Crystal record: Sc4AgZn5 (P4/mmm)

The starting structure is a calculated one from the Alexandria database (agm003643302).

How was it computed?
Our DFT code relaxed the cell in r2SCAN, with our DFT code's soft PAW datasets, plane waves to 500 eV, Gaussian smearing of 0.1 eV. That geometry also served for the hybrid HSE06 (our DFT code). A copy was also relaxed with PBEsol (our DFT code) and the machine-learned potential MACE-MPA-0.

Computing times, on virtual CPUs of a shared AMD EPYC server
Method | k-points | One run
r2SCAN (our DFT code) | 10×10×2 | 59 s on 1 CPU
r2SCAN (VASP) | 10×10×2 | not given
PBEsol (our DFT code) | 10×10×2 | 44 s on 1 CPU
r2SCAN+SOC (our DFT code) | 10×10×2 | 95 s on 2 CPUs
HSE06 (our DFT code) | 10×10×2 | 75 s on 6 CPUs
HSEsol (our DFT code) | 10×10×2 | 75 s on 6 CPUs
MACE-MPA-0 | n/a | under 1 s on 1 CPU
One run is the wall time to compute the 10-atom cell from scratch, at fixed geometry with those k-points, plus any analysis of its bands, orbitals and charges, which differs between methods.

HSE06 tends to make a metal's bands too wide and its moments too large, so a GGA is often nearer to measurement. The density of states is a broadened average over interpolated bands, and can be 20% or more from the value at the Fermi level itself.

Where are the atoms?
Tetragonal, P4/mmm (No. 123), with a = 3.304 Å, c = 16.327 Å
Sc 2g (0, 0, 0.1932), 2g (0, 0, 0.3965)
Zn 1d (1/2, 1/2, 1/2), 2h (1/2, 1/2, 0.0877), 2h (1/2, 1/2, 0.2954)
Ag 1a (0, 0, 0)

What does the calculation predict?
Property | Method and value
Formation energy (eV/atom) | r2SCAN gives −0.342, PBEsol gives −0.323, MACE-MPA-0 gives −0.310
Volume per atom (Å³) | r2SCAN gives 17.82, PBEsol gives 17.36, MACE-MPA-0 gives 18.11
Bulk modulus (GPa) | PBEsol gives 88, MACE-MPA-0 gives 64
Density of states at E_F (states/eV per atom) | r2SCAN gives 0.61, HSE06 gives 0.43, PBEsol gives 0.74
Shear modulus (GPa) | PBEsol gives 47, MACE-MPA-0 gives 34
Debye temperature from elasticity (K) | PBEsol gives 361, MACE-MPA-0 gives 312
Highest phonon at Γ (cm⁻¹) | PBEsol gives 216, MACE-MPA-0 gives 176

It has no band gap in r2SCAN, and the states at the Fermi level are mainly Sc d. It has none in HSE06 or HSEsol either.

What is known of its stability?
At 0 K, PBEsol finds no imaginary vibration at the zone centre, though MACE-MPA-0 finds a vibration that is very soft or unstable.